Relaxed structures: HfSnSe4

In HfSnSe4, every Sn atom was replaced by Si, Zr or Ru. Each began in the structure of HfSnSe4, and the atoms and the lattice relaxed within its symmetry.

HfRuSe4 (P4/mmm), held on the lattice of HfSnSe4, relaxed in PBEsol (GPAW):
{"group": "P4/mmm", "cell": {"a": 4.554, "c": 7.027}, "sites": [["Hf", "1a", 0, 0, 0], ["Ru", "1d", 0.5, 0.5, 0.5], ["Se", "4i", 0, 0.5, 0.266]]}
